Relaxed structures: Mg3H4Si2O9

Sheets with different numbers of (0001) layers were taken from layered Mg3H4Si2O9, stacked as in the bulk. Each sheet stands free in vacuum, and its atoms and in-plane lattice relaxed.

Mg3H4Si2O9 (P31m), relaxed in HSE06+D3 (VASP):
{"group": "P31m", "cell": {"a": 5.294, "c": 7.234}, "sites": [["H", "1a", 0, 0, 0.2869], ["H", "3c", 0, 0.6517, 0.7337], ["Mg", "3c", 0, 0.3314, 0.9999], ["O", "1a", 0, 0, 0.1546], ["O", "2b", "1/3", "2/3", 0.1637], ["O", "3c", 0, 0.5103, 0.467], ["O", "3c", 0, 0.6651, 0.866], ["Si", "2b", "1/3", "2/3", 0.3837]]}

Mg3H4Si2O9 (P31m), relaxed in rVV10 (our DFT code):
{"group": "P31m", "cell": {"a": 5.363, "c": 7.265}, "sites": [["H", "1a", 0, 0, 0.2878], ["H", "3c", 0, 0.6506, 0.7316], ["Mg", "3c", 0, 0.3312, 0.9986], ["O", "1a", 0, 0, 0.1545], ["O", "2b", "1/3", "2/3", 0.1639], ["O", "3c", 0, 0.5135, 0.4701], ["O", "3c", 0, 0.6649, 0.865], ["Si", "2b", "1/3", "2/3", 0.3852]]}

Mg3H4Si2O9 (P31m), relaxed in r2SCAN+D3(BJ) (our DFT code):
{"group": "P31m", "cell": {"a": 5.298, "c": 7.208}, "sites": [["H", "1a", 0, 0, 0.2889], ["H", "3c", 0, 0.6525, 0.7327], ["Mg", "3c", 0, 0.3316, 0.9998], ["O", "1a", 0, 0, 0.156], ["O", "2b", "1/3", "2/3", 0.1631], ["O", "3c", 0, 0.5086, 0.4678], ["O", "3c", 0, 0.6656, 0.8655], ["Si", "2b", "1/3", "2/3", 0.384]]}

Mg3H4Si2O9 (P31m), relaxed in r2SCAN+rVV10 (our DFT code):
{"group": "P31m", "cell": {"a": 5.302, "c": 7.216}, "sites": [["H", "1a", 0, 0, 0.289], ["H", "3c", 0, 0.6527, 0.7329], ["Mg", "3c", 0, 0.3316, 0], ["O", "1a", 0, 0, 0.1561], ["O", "2b", "1/3", "2/3", 0.1629], ["O", "3c", 0, 0.5077, 0.4675], ["O", "3c", 0, 0.6656, 0.8657], ["Si", "2b", "1/3", "2/3", 0.3837]]}

Mg3H4Si2O9 (P31m), relaxed in LDA (SIESTA):
{"group": "P31m", "cell": {"a": 5.265, "c": 7.032}, "sites": [["H", "1a", 0, 0, 0.2989], ["H", "3c", 0, 0.6452, 0.7215], ["Mg", "3c", 0, 0.3302, 0.9967], ["O", "1a", 0, 0, 0.1593], ["O", "2b", "1/3", "2/3", 0.1632], ["O", "3c", 0, 0.5274, 0.4786], ["O", "3c", 0, 0.665, 0.8612], ["Si", "2b", "1/3", "2/3", 0.3888]]}

A sheet of Mg3H4Si2O9 (P31m), 1 layer, relaxed in HSE06+D3 (VASP):
18
Lattice="5.3131 0 0 -2.6565 4.6013 0 0 0 18.366" pbc="T T F"
O 2.625 0 6.583
O -1.312 2.273 6.583
O 1.344 2.328 6.583
Si 2.657 1.534 7.123
Si 0 3.068 7.123
H 0 0 7.843
O 2.657 1.534 8.746
O 0 3.068 8.746
O 0 0 8.803
Mg 1.771 0 9.846
Mg -0.886 1.534 9.846
Mg 1.771 3.067 9.846
O 3.539 0 10.889
O 0.887 1.536 10.889
O -1.77 3.065 10.889
H 3.528 0 11.844
H 0.893 1.546 11.844
H -1.764 3.055 11.844

A sheet of Mg3H4Si2O9 (P31m), 1 layer, relaxed in rVV10 (our DFT code):
18
Lattice="5.3779 0 0 -2.689 4.6574 0 0 0 18.366" pbc="T T F"
O 2.657 0 6.554
O -1.329 2.301 6.554
O 1.36 2.356 6.554
Si 2.689 1.552 7.105
Si 0 3.105 7.105
H 0 0 7.831
O 2.689 1.552 8.745
O 0 3.105 8.745
O 0 0 8.801
Mg 1.793 0 9.854
Mg -0.896 1.553 9.854
Mg 1.793 3.105 9.854
O 3.583 0 10.903
O 0.898 1.555 10.903
O -1.791 3.103 10.903
H 3.573 0 11.867
H 0.903 1.563 11.867
H -1.786 3.094 11.867

A sheet of Mg3H4Si2O9 (P31m), 1 layer, relaxed in r2SCAN+D3(BJ) (our DFT code):
18
Lattice="5.3158 0 0 -2.6579 4.6036 0 0 0 18.366" pbc="T T F"
O 2.621 0 6.587
O -1.311 2.27 6.587
O 1.347 2.334 6.587
Si 2.658 1.535 7.13
Si 0 3.069 7.13
H 0 0 7.835
O 0 0 8.794
O 2.658 1.535 8.752
O 0 3.069 8.752
Mg 1.772 0 9.845
Mg -0.886 1.535 9.845
Mg 1.772 3.069 9.845
O 3.543 0 10.886
O 0.886 1.535 10.886
O -1.772 3.069 10.886
H 3.536 0 11.84
H 0.89 1.542 11.84
H -1.768 3.062 11.84

A sheet of Mg3H4Si2O9 (P31m), 1 layer, relaxed in r2SCAN+rVV10 (our DFT code):
18
Lattice="5.3176 0 0 -2.6588 4.6051 0 0 0 18.366" pbc="T T F"
O 2.622 0 6.588
O -1.311 2.271 6.588
O 1.348 2.334 6.588
Si 2.659 1.535 7.131
Si 0 3.07 7.131
H 0 0 7.832
O 0 0 8.792
O 2.659 1.535 8.753
O 0 3.07 8.753
Mg 1.773 0 9.845
Mg -0.886 1.535 9.845
Mg 1.772 3.07 9.845
O 3.545 0 10.885
O 0.886 1.535 10.885
O -1.772 3.07 10.885
H 3.538 0 11.84
H 0.89 1.541 11.84
H -1.769 3.064 11.84

A sheet of Mg3H4Si2O9 (P31m), 1 layer, relaxed in LDA (SIESTA):
18
Lattice="5.2794 0 0 -2.6397 4.5721 0 0 0 18.366" pbc="T T F"
O 2.488 0 6.59
O -1.244 2.155 6.59
O 1.396 2.417 6.59
Si 2.64 1.524 7.151
Si 0 3.048 7.151
H 0 0 7.794
O 0 0 8.779
O 2.64 1.524 8.773
O 0 3.048 8.773
Mg 1.753 0 9.839
Mg -0.877 1.518 9.839
Mg 1.763 3.054 9.839
O 3.518 0 10.873
O 0.88 1.525 10.873
O -1.759 3.047 10.873
H 3.519 0 11.848
H 0.88 1.525 11.848
H -1.759 3.047 11.848

A sheet of Mg3H4Si2O9 (P31m), 2 layers, relaxed in HSE06+D3 (VASP):
36
Lattice="5.3125 0 0 -2.6562 4.6007 0 0 0 25.6314" pbc="T T F"
O 2.624 0 6.506
O -1.312 2.272 6.506
O 1.344 2.328 6.506
Si 2.656 1.534 7.045
Si 0 3.067 7.045
H 0 0 7.768
O 0 0 8.727
O 2.656 1.534 8.667
O 0 3.067 8.667
Mg 1.771 0 9.768
Mg -0.885 1.534 9.768
Mg 1.771 3.067 9.768
O 3.54 0 10.811
O 0.886 1.535 10.811
O -1.77 3.065 10.811
H 3.517 0 11.764
H 0.898 1.555 11.764
H -1.759 3.046 11.764
O 2.666 0 13.931
O -1.333 2.309 13.931
O 1.323 2.292 13.931
Si 2.656 1.534 14.467
Si 0 3.067 14.467
H 0 0 15.184
O 0 0 16.144
O 2.656 1.534 16.089
O 0 3.067 16.089
Mg 1.771 0 17.187
Mg -0.885 1.533 17.187
Mg 1.771 3.067 17.187
O 3.539 0 18.232
O 0.887 1.536 18.232
O -1.769 3.065 18.232
H 3.531 0 19.187
H 0.891 1.543 19.187
H -1.765 3.058 19.187

A sheet of Mg3H4Si2O9 (P31m), 2 layers, relaxed in rVV10 (our DFT code):
36
Lattice="5.3777 0 0 -2.6888 4.6572 0 0 0 25.6314" pbc="T T F"
O 2.665 0 6.482
O -1.332 2.308 6.482
O 1.357 2.35 6.482
Si 2.689 1.552 7.037
Si 0 3.105 7.037
H 0 0 7.761
O 0 0 8.732
O 2.689 1.552 8.675
O 0 3.105 8.675
Mg 1.792 0 9.791
Mg -0.896 1.552 9.791
Mg 1.793 3.106 9.791
O 3.583 0 10.833
O 0.897 1.554 10.833
O -1.792 3.103 10.833
H 3.548 0 11.797
H 0.915 1.584 11.797
H -1.774 3.073 11.797
O 2.723 0 13.887
O 1.327 2.299 13.887
O -1.362 2.358 13.887
Si 2.689 1.552 14.442
Si 0 3.105 14.442
H 0 0 15.16
O 0 0 16.131
O 2.689 1.552 16.079
O 0 3.105 16.079
Mg 1.791 0 17.195
Mg -0.896 1.551 17.195
Mg 1.793 3.106 17.195
O 3.582 0 18.235
O 0.898 1.555 18.235
O -1.791 3.102 18.235
H 3.573 0 19.2
H 0.902 1.563 19.2
H -1.787 3.095 19.2

A sheet of Mg3H4Si2O9 (P31m), 2 layers, relaxed in r2SCAN+D3(BJ) (our DFT code):
36
Lattice="5.3171 0 0 -2.6586 4.6048 0 0 0 25.6314" pbc="T T F"
O 2.621 0 6.541
O -1.311 2.27 6.541
O 1.348 2.335 6.541
Si 2.659 1.535 7.083
Si 0 3.07 7.083
H 0 0 7.787
O 0 0 8.746
O 2.659 1.535 8.705
O 0 3.07 8.705
Mg 1.772 0 9.797
Mg -0.886 1.535 9.797
Mg 1.772 3.07 9.797
O 3.546 0 10.837
O 0.886 1.534 10.837
O -1.773 3.071 10.837
H 3.528 0 11.79
H 0.895 1.55 11.79
H -1.764 3.055 11.79
O 2.645 0 13.906
O -1.322 2.29 13.906
O 1.336 2.314 13.906
Si 2.659 1.535 14.444
Si 0 3.07 14.444
H 0 0 15.143
O 0 0 16.103
O 2.659 1.535 16.066
O 0 3.07 16.066
Mg 1.772 0 17.157
Mg -0.886 1.535 17.157
Mg 1.772 3.07 17.157
O 3.545 0 18.198
O 0.886 1.535 18.198
O -1.772 3.07 18.198
H 3.539 0 19.152
H 0.889 1.54 19.152
H -1.769 3.065 19.152

A sheet of Mg3H4Si2O9 (P31m), 2 layers, relaxed in r2SCAN+rVV10 (our DFT code):
36
Lattice="5.32 0 0 -2.66 4.6072 0 0 0 25.6314" pbc="T T F"
O 2.625 0 6.536
O -1.312 2.273 6.536
O 1.348 2.334 6.536
Si 2.66 1.536 7.078
Si 0 3.071 7.078
H 0 0 7.778
O 0 0 8.738
O 2.66 1.536 8.701
O 0 3.071 8.701
Mg 1.773 0 9.791
Mg -0.887 1.535 9.791
Mg 1.773 3.072 9.791
O 3.548 0 10.831
O 0.886 1.535 10.831
O -1.774 3.072 10.831
H 3.531 0 11.786
H 0.895 1.55 11.786
H -1.765 3.058 11.786
O 2.642 0 13.912
O -1.321 2.288 13.912
O 1.339 2.319 13.912
Si 2.66 1.536 14.45
Si 0 3.071 14.45
H 0 0 15.147
O 0 0 16.108
O 2.66 1.536 16.073
O 0 3.071 16.073
Mg 1.773 0 17.163
Mg -0.887 1.536 17.163
Mg 1.773 3.072 17.163
O 3.547 0 18.203
O 0.887 1.536 18.203
O -1.773 3.072 18.203
H 3.541 0 19.158
H 0.89 1.541 19.158
H -1.77 3.066 19.158

A sheet of Mg3H4Si2O9 (P31m), 2 layers, relaxed in LDA (SIESTA):
36
Lattice="5.2839 0 0 -2.6419 4.576 0 0 0 25.6314" pbc="T T F"
O 2.501 0 6.651
O -1.25 2.166 6.651
O 1.392 2.41 6.651
Si 2.642 1.525 7.211
Si 0 3.051 7.211
H 0 0 7.857
O 0 0 8.842
O 2.642 1.525 8.833
O 0 3.051 8.833
Mg 1.754 0 9.9
Mg -0.877 1.519 9.9
Mg 1.765 3.057 9.9
O 3.523 0 10.934
O 0.88 1.525 10.934
O -1.762 3.051 10.934
H 3.48 0 11.908
H 0.902 1.562 11.908
H -1.74 3.014 11.908
O 2.803 0 13.802
O 1.24 2.148 13.802
O -1.402 2.427 13.802
Si 2.642 1.525 14.352
Si 0 3.051 14.352
H 0 0 14.998
O 0 0 15.984
O 2.642 1.525 15.973
O 0 3.051 15.973
Mg 1.755 0 17.044
Mg -0.877 1.52 17.044
Mg 1.765 3.056 17.044
O 3.522 0 18.075
O 0.881 1.526 18.075
O -1.761 3.05 18.075
H 3.519 0 19.05
H 0.882 1.528 19.05
H -1.76 3.048 19.05
